Relaxed structures: InBi

Films of InBi with (001) faces were cut to different thicknesses. Each has the bulk's composition, and bare surfaces. The in-plane lattice was held at the bulk's, and all atoms relaxed.

The (001) surface of InBi (P4/nmm), 4.9 Å film, relaxed in PBEsol (GPAW):
4
Lattice="4.8882 0 0 0 4.8882 0 0 0 16.9021" pbc="T T F"
Bi 0 2.444 6.604
In 0 0 8.451
In 2.444 2.444 8.451
Bi 2.444 0 10.298

The (001) surface of InBi (P4/nmm), 9.7 Å film, relaxed in PBEsol (GPAW):
8
Lattice="4.8882 0 0 0 4.8882 0 0 0 21.7702" pbc="T T F"
Bi 0 2.444 6.632
In 0 0 8.42
In 2.444 2.444 8.42
Bi 2.444 0 10.356
Bi 0 2.444 11.415
In 0 0 13.35
In 2.444 2.444 13.35
Bi 2.444 0 15.138

The (001) surface of InBi (P4/nmm), 14.6 Å film, relaxed in PBEsol (GPAW):
12
Lattice="4.8882 0 0 0 4.8882 0 0 0 26.6383" pbc="T T F"
Bi 0 2.444 6.63
In 0 0 8.415
In 2.444 2.444 8.415
Bi 2.444 0 10.349
Bi 0 2.444 11.41
In 0 0 13.319
In 2.444 2.444 13.319
Bi 2.444 0 15.229
Bi 0 2.444 16.29
In 0 0 18.223
In 2.444 2.444 18.223
Bi 2.444 0 20.008

The (001) surface of InBi (P4/nmm), 19.5 Å film, relaxed in PBEsol (GPAW):
16
Lattice="4.8882 0 0 0 4.8882 0 0 0 31.5064" pbc="T T F"
Bi 0 2.444 6.601
In 0 0 8.383
In 2.444 2.444 8.383
Bi 2.444 0 10.316
Bi 0 2.444 11.36
In 0 0 13.279
In 2.444 2.444 13.279
Bi 2.444 0 15.175
Bi 0 2.444 16.331
In 0 0 18.227
In 2.444 2.444 18.227
Bi 2.444 0 20.146
Bi 0 2.444 21.19
In 0 0 23.123
In 2.444 2.444 23.123
Bi 2.444 0 24.905
